Relaxed structures: Ti2Ta2Si3Ge

In Ti2Ta2Si3Ge, one Ge atom in 4 was replaced by Ga, As or In. All runs used one cell of 32 atoms, in which the atoms and the lattice relaxed.

Ti2Ta2Si3Ge (Pm), relaxed in r2SCAN:
{"group": "Pm", "cell": {"a": 4.663, "b": 3.519, "c": 7.622, "beta": 90.05}, "sites": [["Ge", "1a", 0.4433, 0, 0.7547], ["Si", "1a", 0.3682, 0, 0.2429], ["Si", "1b", 0.8774, 0.5, 0.7554], ["Si", "1b", 0.9519, 0.5, 0.2476], ["Ta", "1a", 0.9931, 0, 0.5151], ["Ta", "1b", 0.4964, 0.5, 0.4784], ["Ti", "1a", 0.9785, 0, 0.987], ["Ti", "1b", 0.4852, 0.5, 0.0191]]}

Ga substituting for Ge in Ti2Ta2Si3Ge (Pm), 1 in 4, relaxed in r2SCAN:
32
Lattice="-4.6451 7.0409 -0.0066 -4.6451 -7.0409 -0.0066 -4.6355 0 7.6413" pbc="T T T"
Ti -4.749 -3.519 0.099
Ti -4.769 0 0.09
Ti -0.1 0 0.078
Ti -4.749 3.519 0.099
Si -5.157 -5.296 1.861
Ge -7.213 -3.518 1.87
Si -5.27 -1.754 1.864
Ga -7.203 0 1.87
Ge -2.583 0 1.875
Si -5.27 1.754 1.864
Ge -7.213 3.518 1.87
Si -5.157 5.296 1.861
Ta -4.671 -3.519 3.693
Ta -9.308 0 3.708
Ta -4.68 0 3.702
Ta -4.671 3.519 3.693
Ta -6.971 -5.278 3.97
Ta -6.981 -1.763 3.994
Ta -6.981 1.763 3.994
Ta -6.971 5.278 3.97
Si -9.514 -1.768 5.747
Si -4.854 -1.766 5.741
Si -9.514 1.768 5.747
Si -4.854 1.766 5.741
Si -7.576 -3.519 5.778
Si -12.211 0 5.761
Si -7.574 0 5.794
Si -7.576 3.519 5.778
Ti -11.69 -1.77 7.475
Ti -7.027 -1.762 7.502
Ti -11.69 1.77 7.475
Ti -7.027 1.762 7.502

Ga substituting for Ge in Ti2Ta2Si3Ge (Pm), 1 in 4, relaxed in PBE:
32
Lattice="-4.7024 6.98 -0.0074 -4.7024 -6.98 -0.0074 -4.6916 0 7.7364" pbc="T T T"
Ti -4.783 -3.489 0.105
Ti -4.807 0 0.088
Ti -0.078 0 0.076
Ti -4.783 3.489 0.105
Si -5.245 -5.255 1.887
Ge -7.327 -3.484 1.883
Si -5.327 -1.737 1.891
Ga -7.319 0 1.884
Ge -2.658 0 1.885
Si -5.327 1.737 1.891
Ge -7.327 3.484 1.883
Si -5.245 5.255 1.887
Ta -4.712 -3.49 3.744
Ta -4.712 3.49 3.744
Ta -9.405 0 3.766
Ta -4.724 0 3.762
Ta -7.042 -5.234 4.015
Ta -7.049 -1.749 4.039
Ta -7.049 1.749 4.039
Ta -7.042 5.234 4.015
Si -7.682 -3.489 5.848
Si -9.67 -1.757 5.823
Si -4.956 -1.758 5.823
Si -12.373 0 5.833
Si -9.67 1.757 5.823
Si -4.956 1.758 5.823
Si -7.682 3.489 5.848
Si -7.675 0 5.865
Ti -11.794 -1.755 7.56
Ti -7.077 -1.747 7.585
Ti -7.077 1.747 7.585
Ti -11.794 1.755 7.56

As substituting for Ge in Ti2Ta2Si3Ge (Pm), 1 in 4, relaxed in r2SCAN:
32
Lattice="-4.6817 7.0538 -0.0025 -4.6817 -7.0538 -0.0025 -4.6788 0 7.5692" pbc="T T T"
Ti -4.797 -3.533 0.065
Ti -4.782 0 0.089
Ti -0.134 0 0.104
Ti -4.797 3.533 0.065
Ge -7.289 -3.516 1.849
Si -5.059 -1.785 1.849
As -7.386 0 1.831
Si -5.059 1.785 1.849
Ge -7.289 3.516 1.849
Si -5.297 -5.271 1.853
Ge -2.596 0 1.855
Si -5.297 5.271 1.853
Ta -4.732 -3.535 3.703
Ta -9.434 0 3.666
Ta -4.725 0 3.689
Ta -4.732 3.535 3.703
Ta -7.075 -5.291 3.943
Ta -7.046 -1.751 3.902
Ta -7.046 1.751 3.902
Ta -7.075 5.291 3.943
Si -7.591 -3.522 5.73
Si -9.592 -1.751 5.692
Si -4.921 -1.757 5.705
Si -12.31 0 5.747
Si -7.629 0 5.709
Si -9.592 1.751 5.692
Si -4.921 1.757 5.705
Si -7.591 3.522 5.73
Ti -7.119 -1.76 7.431
Ti -7.119 1.76 7.431
Ti -11.76 -1.757 7.452
Ti -11.76 1.757 7.452

As substituting for Ge in Ti2Ta2Si3Ge (Pm), 1 in 4, relaxed in PBE:
32
Lattice="-4.7167 7.0483 -0.0045 -4.7167 -7.0483 -0.0045 -4.7106 0 7.6278" pbc="T T T"
Ti -4.828 -3.53 0.037
Ti -4.828 3.53 0.037
Ti -4.81 0 0.089
Ti -0.125 0 0.105
As -7.451 0 1.834
Si -5.31 -5.254 1.866
Ge -7.383 -3.513 1.853
Si -5.094 -1.794 1.862
Ge -2.625 0 1.863
Si -5.094 1.794 1.862
Ge -7.383 3.513 1.853
Si -5.31 5.254 1.866
Ta -9.495 0 3.697
Ta -4.751 0 3.721
Ta -4.759 -3.532 3.762
Ta -4.759 3.532 3.762
Ta -7.09 -1.747 3.917
Ta -7.09 1.747 3.917
Ta -7.119 -5.287 3.958
Ta -7.119 5.287 3.958
Si -9.704 -1.736 5.743
Si -9.704 1.736 5.743
Si -7.608 -3.518 5.774
Si -4.998 -1.742 5.753
Si -12.39 0 5.786
Si -7.676 0 5.753
Si -4.998 1.742 5.753
Si -7.608 3.518 5.774
Ti -11.834 -1.754 7.511
Ti -7.16 -1.757 7.496
Ti -11.834 1.754 7.511
Ti -7.16 1.757 7.496

In substituting for Ge in Ti2Ta2Si3Ge (Pm), 1 in 4, relaxed in r2SCAN:
32
Lattice="-4.693 7.0071 -0.0002 -4.693 -7.0071 -0.0002 -4.6938 0 7.7174" pbc="T T T"
Ti -0.151 0 0.02
Ti -4.755 -3.527 0.141
Ti -4.786 0 0.104
Ti -4.755 3.527 0.141
Si -5.328 -5.303 1.898
Ge -7.269 -3.453 1.902
Si -5.262 -1.767 1.893
In -7.356 0 1.859
Ge -2.655 0 1.902
Si -5.262 1.767 1.893
Ge -7.269 3.453 1.902
Si -5.328 5.303 1.898
Ta -4.701 -3.524 3.709
Ta -4.725 0 3.744
Ta -4.701 3.524 3.709
Ta -9.437 0 3.813
Ta -7.046 -5.243 4.036
Ta -7.046 5.243 4.036
Ta -7.02 -1.769 4.089
Ta -7.02 1.769 4.089
Si -7.705 -3.491 5.834
Si -9.623 -1.788 5.825
Si -4.901 -1.794 5.789
Si -12.391 0 5.819
Si -9.623 1.788 5.825
Si -4.901 1.794 5.789
Si -7.705 3.491 5.834
Si -7.693 0 5.871
Ti -11.756 -1.793 7.484
Ti -11.756 1.793 7.484
Ti -7.099 -1.764 7.571
Ti -7.099 1.764 7.571

In substituting for Ge in Ti2Ta2Si3Ge (Pm), 1 in 4, relaxed in PBE:
32
Lattice="-4.741 6.9739 -0.0026 -4.741 -6.9739 -0.0026 -4.7379 0 7.7901" pbc="T T T"
Ti -0.143 0 0.012
Ti -4.792 -3.51 0.142
Ti -4.831 0 0.088
Ti -4.792 3.51 0.142
Si -5.385 -5.285 1.917
Ge -7.362 -3.434 1.908
Si -5.294 -1.755 1.911
In -7.442 0 1.867
Ge -2.724 0 1.906
Si -5.294 1.755 1.911
Ge -7.362 3.434 1.908
Si -5.385 5.285 1.917
Ta -4.739 -3.506 3.748
Ta -4.739 3.506 3.748
Ta -4.768 0 3.798
Ta -9.518 0 3.863
Ta -7.107 -5.223 4.066
Ta -7.083 -1.765 4.116
Ta -7.083 1.765 4.116
Ta -7.107 5.223 4.066
Si -7.784 -3.477 5.888
Si -9.749 -1.789 5.878
Si -4.993 -1.795 5.854
Si -12.518 0 5.876
Si -7.756 0 5.924
Si -9.749 1.789 5.878
Si -4.993 1.795 5.854
Si -7.784 3.477 5.888
Ti -11.847 -1.786 7.549
Ti -11.847 1.786 7.549
Ti -7.142 -1.755 7.637
Ti -7.142 1.755 7.637
